Relaxed structures: SrSnP

Films of SrSnP with (100) faces were cut to different thicknesses. Each has the bulk's composition, and bare surfaces. Indices refer to the conventional cell of the ordered crystal (P4/nmm). The in-plane lattice was held at the bulk's, and all atoms relaxed.

The (100) surface of SrSnP (P4/nmm), 6.5 Å film, relaxed in PBEsol (GPAW):
9
Lattice="4.3222 0 0 0 8.8954 0 0 0 17.3238" pbc="T T F"
P 0 2.936 6.515
Sn 0 0.523 6.666
Sr 0 5.835 6.672
Sr 2.161 2.896 8.662
P 2.161 5.997 8.662
Sn 2.161 8.526 8.662
Sn 0 0.523 10.657
Sr 0 5.835 10.651
P 0 2.936 10.809
